Relaxed structures: MgHgTeSe

In MgHgTeSe, every Mg atom was replaced by Zn, Cd, Sn or Pb. Each began in the structure of MgHgTeSe, and the atoms and the lattice relaxed within its symmetry.

MgHgTeSe (Cm), relaxed in r2SCAN (our DFT code):
{"group": "Cm", "cell": {"a": 14.75, "b": 4.474, "c": 7.635, "beta": 100.75}, "sites": [["Hg", "2a", 0.0078, 0.5, 0.4892], ["Hg", "2a", 0.2416, 0.5, 0.2302], ["Mg", "2a", 0.2627, 0, 0.7704], ["Mg", "2a", 0.495, 0.5, 0.0133], ["Se", "2a", 0.0554, 0.5, 0.1653], ["Se", "2a", 0.3173, 0.5, 0.9288], ["Te", "2a", 0.0707, 0, 0.7008], ["Te", "2a", 0.3117, 0, 0.4323]]}

MgHgTeSe (Cm), relaxed in LDA (SIESTA):
{"group": "Cm", "cell": {"a": 14.553, "b": 4.458, "c": 7.478, "beta": 100.79}, "sites": [["Hg", "2a", 0.0064, 0.5, 0.4971], ["Hg", "2a", 0.2426, 0.5, 0.2196], ["Mg", "2a", 0.2616, 0, 0.7649], ["Mg", "2a", 0.4964, 0.5, 0.0243], ["Se", "2a", 0.0573, 0.5, 0.1736], ["Se", "2a", 0.318, 0.5, 0.9217], ["Te", "2a", 0.0692, 0, 0.7052], ["Te", "2a", 0.3108, 0, 0.4238]]}

ZnHgTeSe (Cm), relaxed in PBEsol (our DFT code):
{"group": "Cm", "cell": {"a": 14.27, "b": 4.274, "c": 7.472, "beta": 100.23}, "sites": [["Hg", "2a", 0.2604, 0, 0.7765], ["Hg", "2a", 0.4917, 0, 0.5103], ["Se", "2a", 0.1801, 0, 0.0746], ["Se", "2a", 0.4498, 0, 0.8412], ["Te", "2a", 0.1901, 0.5, 0.5545], ["Te", "2a", 0.423, 0.5, 0.2854], ["Zn", "2a", 0.0059, 0, 0.9968], ["Zn", "2a", 0.2367, 0.5, 0.2306]]}

ZnHgTeSe (Cm), relaxed in HSE06 (our DFT code):
{"group": "Cm", "cell": {"a": 14.408, "b": 4.326, "c": 7.54, "beta": 100.26}, "sites": [["Hg", "2a", 0.2597, 0, 0.7742], ["Hg", "2a", 0.4915, 0, 0.5101], ["Se", "2a", 0.1807, 0, 0.0738], ["Se", "2a", 0.4489, 0, 0.8399], ["Te", "2a", 0.1898, 0.5, 0.5561], ["Te", "2a", 0.424, 0.5, 0.288], ["Zn", "2a", 0.0059, 0, 0.9963], ["Zn", "2a", 0.2372, 0.5, 0.2314]]}

ZnHgTeSe (Cm), relaxed in LDA (SIESTA):
{"group": "Cm", "cell": {"a": 14.23, "b": 4.264, "c": 7.425, "beta": 100.37}, "sites": [["Hg", "2a", 0.0078, 0.5, 0.4933], ["Hg", "2a", 0.238, 0.5, 0.2192], ["Se", "2a", 0.0498, 0.5, 0.1617], ["Se", "2a", 0.3201, 0.5, 0.9248], ["Te", "2a", 0.0778, 0, 0.7162], ["Te", "2a", 0.3095, 0, 0.4415], ["Zn", "2a", 0.2649, 0, 0.7683], ["Zn", "2a", 0.4944, 0.5, 0.0053]]}

CdHgTeSe (Cm), relaxed in PBEsol (our DFT code):
{"group": "Cm", "cell": {"a": 14.78, "b": 4.465, "c": 7.705, "beta": 100.22}, "sites": [["Cd", "2a", 0.2604, 0, 0.7636], ["Cd", "2a", 0.4963, 0.5, 0.0083], ["Hg", "2a", 0.0065, 0.5, 0.4863], ["Hg", "2a", 0.243, 0.5, 0.2349], ["Se", "2a", 0.0599, 0.5, 0.1747], ["Se", "2a", 0.315, 0.5, 0.9383], ["Te", "2a", 0.0678, 0, 0.6927], ["Te", "2a", 0.3134, 0, 0.4313]]}

CdHgTeSe (Cm), relaxed in HSE06 (our DFT code):
{"group": "Cm", "cell": {"a": 14.911, "b": 4.508, "c": 7.773, "beta": 100.18}, "sites": [["Cd", "2a", 0.2599, 0, 0.7634], ["Cd", "2a", 0.4965, 0.5, 0.0089], ["Hg", "2a", 0.0066, 0.5, 0.4865], ["Hg", "2a", 0.2437, 0.5, 0.2359], ["Se", "2a", 0.0604, 0.5, 0.1756], ["Se", "2a", 0.3149, 0.5, 0.9382], ["Te", "2a", 0.067, 0, 0.6913], ["Te", "2a", 0.3133, 0, 0.4305]]}

CdHgTeSe (Cm), relaxed in LDA (SIESTA):
{"group": "Cm", "cell": {"a": 14.68, "b": 4.445, "c": 7.62, "beta": 100.26}, "sites": [["Cd", "2a", 0.2612, 0, 0.7614], ["Cd", "2a", 0.4963, 0.5, 0.0109], ["Hg", "2a", 0.0064, 0.5, 0.4911], ["Hg", "2a", 0.242, 0.5, 0.2309], ["Se", "2a", 0.0594, 0.5, 0.1769], ["Se", "2a", 0.3153, 0.5, 0.9353], ["Te", "2a", 0.0686, 0, 0.6958], ["Te", "2a", 0.3131, 0, 0.4279]]}

SnHgTeSe (Cm), unstable to distortion according to a learned potential, relaxed in PBEsol (our DFT code):
{"group": "Cm", "cell": {"a": 15.76, "b": 4.617, "c": 6.933, "beta": 93.15}, "sites": [["Hg", "2a", 0.2564, 0.5, 0.7529], ["Hg", "2a", 0.4878, 0, 0.5204], ["Se", "2a", 0.0917, 0.5, 0.8606], ["Se", "2a", 0.3314, 0.5, 0.1115], ["Sn", "2a", 0.2315, 0, 0.1596], ["Sn", "2a", 0.4964, 0.5, 0.9477], ["Te", "2a", 0.0565, 0, 0.3567], ["Te", "2a", 0.3106, 0, 0.5604]]}

SnHgTeSe (Cm), unstable to distortion according to a learned potential, relaxed in HSE06 (our DFT code):
{"group": "Cm", "cell": {"a": 16.083, "b": 4.651, "c": 7.12, "beta": 92.04}, "sites": [["Hg", "2a", 0.2538, 0.5, 0.7575], ["Hg", "2a", 0.4878, 0, 0.515], ["Se", "2a", 0.0895, 0.5, 0.8466], ["Se", "2a", 0.3297, 0.5, 0.1013], ["Sn", "2a", 0.2375, 0, 0.1813], ["Sn", "2a", 0.499, 0.5, 0.9501], ["Te", "2a", 0.0528, 0, 0.3499], ["Te", "2a", 0.312, 0, 0.5682]]}

SnHgTeSe (Cm), unstable to distortion according to a learned potential, relaxed in LDA (SIESTA):
{"group": "Cm", "cell": {"a": 15.693, "b": 4.588, "c": 6.807, "beta": 94.02}, "sites": [["Hg", "2a", 0.2583, 0.5, 0.7568], ["Hg", "2a", 0.4885, 0, 0.5211], ["Se", "2a", 0.0938, 0.5, 0.8655], ["Se", "2a", 0.3329, 0.5, 0.1245], ["Sn", "2a", 0.2285, 0, 0.1499], ["Sn", "2a", 0.4924, 0.5, 0.9366], ["Te", "2a", 0.0568, 0, 0.354], ["Te", "2a", 0.311, 0, 0.5614]]}

PbHgTeSe (Cm), unstable to distortion according to a learned potential, relaxed in PBEsol (our DFT code):
{"group": "Cm", "cell": {"a": 13.557, "b": 4.613, "c": 9.076, "beta": 101.69}, "sites": [["Hg", "2a", 0.2526, 0, 0.7698], ["Hg", "2a", 0.4925, 0, 0.5116], ["Pb", "2a", 0.2125, 0.5, 0.2421], ["Pb", "2a", 0.4847, 0.5, 0.9805], ["Se", "2a", 0.2009, 0, 0.0408], ["Se", "2a", 0.4547, 0, 0.792], ["Te", "2a", 0.2026, 0.5, 0.5989], ["Te", "2a", 0.4372, 0.5, 0.3342]]}

PbHgTeSe (Cm), unstable to distortion according to a learned potential, relaxed in HSE06 (our DFT code):
{"group": "Cm", "cell": {"a": 14.236, "b": 4.652, "c": 9.107, "beta": 103.08}, "sites": [["Hg", "2a", 0.2522, 0, 0.7628], ["Hg", "2a", 0.4909, 0, 0.518], ["Pb", "2a", 0.2206, 0.5, 0.2397], ["Pb", "2a", 0.4945, 0.5, 0.983], ["Se", "2a", 0.2021, 0, 0.0356], ["Se", "2a", 0.4481, 0, 0.7945], ["Te", "2a", 0.1944, 0.5, 0.5971], ["Te", "2a", 0.4351, 0.5, 0.339]]}

PbHgTeSe (Cm), unstable to distortion according to a learned potential, relaxed in LDA (SIESTA) (doubtful: it relaxed to a cell whose proportions differ from the given one's by over 8%):
{"group": "Cm", "cell": {"a": 12.403, "b": 4.554, "c": 9.216, "beta": 99.73}, "sites": [["Hg", "2a", 0.2504, 0, 0.7772], ["Hg", "2a", 0.4936, 0, 0.5072], ["Pb", "2a", 0.1984, 0.5, 0.244], ["Pb", "2a", 0.4595, 0.5, 0.973], ["Se", "2a", 0.1967, 0, 0.0462], ["Se", "2a", 0.4724, 0, 0.7928], ["Te", "2a", 0.2209, 0.5, 0.601], ["Te", "2a", 0.4457, 0.5, 0.3285]]}

CdHgTeSe (Cm), held on the lattice of MgHgTeSe, relaxed in r2SCAN (our DFT code):
{"group": "Cm", "cell": {"a": 14.752, "b": 4.474, "c": 7.635, "beta": 100.75}, "sites": [["Cd", "2a", 0.2614, 0, 0.7639], ["Cd", "2a", 0.4956, 0.5, 0.0087], ["Hg", "2a", 0.0076, 0.5, 0.4872], ["Hg", "2a", 0.242, 0.5, 0.2359], ["Se", "2a", 0.059, 0.5, 0.1727], ["Se", "2a", 0.3146, 0.5, 0.938], ["Te", "2a", 0.0683, 0, 0.6936], ["Te", "2a", 0.3137, 0, 0.4302]]}

CdHgTeSe (Cm), held on the lattice of MgHgTeSe, relaxed in PBEsol (our DFT code):
{"group": "Cm", "cell": {"a": 14.65, "b": 4.46, "c": 7.572, "beta": 100.71}, "sites": [["Cd", "2a", 0.2612, 0, 0.7642], ["Cd", "2a", 0.4958, 0.5, 0.0089], ["Hg", "2a", 0.0073, 0.5, 0.4873], ["Hg", "2a", 0.2424, 0.5, 0.2357], ["Se", "2a", 0.0593, 0.5, 0.1728], ["Se", "2a", 0.3146, 0.5, 0.9378], ["Te", "2a", 0.0682, 0, 0.6931], ["Te", "2a", 0.3136, 0, 0.4303]]}

CdHgTeSe (Cm), held on the lattice of MgHgTeSe, relaxed in HSE06 (our DFT code):
{"group": "Cm", "cell": {"a": 14.738, "b": 4.47, "c": 7.64, "beta": 100.63}, "sites": [["Cd", "2a", 0.2606, 0, 0.7637], ["Cd", "2a", 0.4961, 0.5, 0.0089], ["Hg", "2a", 0.0071, 0.5, 0.4868], ["Hg", "2a", 0.243, 0.5, 0.236], ["Se", "2a", 0.0599, 0.5, 0.1742], ["Se", "2a", 0.3146, 0.5, 0.9382], ["Te", "2a", 0.0675, 0, 0.6921], ["Te", "2a", 0.3135, 0, 0.4303]]}

CdHgTeSe (Cm), held on the lattice of MgHgTeSe, relaxed in LDA (SIESTA):
{"group": "Cm", "cell": {"a": 14.553, "b": 4.459, "c": 7.478, "beta": 100.77}, "sites": [["Cd", "2a", 0.2622, 0, 0.7619], ["Cd", "2a", 0.4959, 0.5, 0.0128], ["Hg", "2a", 0.0071, 0.5, 0.4938], ["Hg", "2a", 0.2414, 0.5, 0.2311], ["Se", "2a", 0.0584, 0.5, 0.175], ["Se", "2a", 0.3148, 0.5, 0.9334], ["Te", "2a", 0.0693, 0, 0.6967], ["Te", "2a", 0.3131, 0, 0.4255]]}
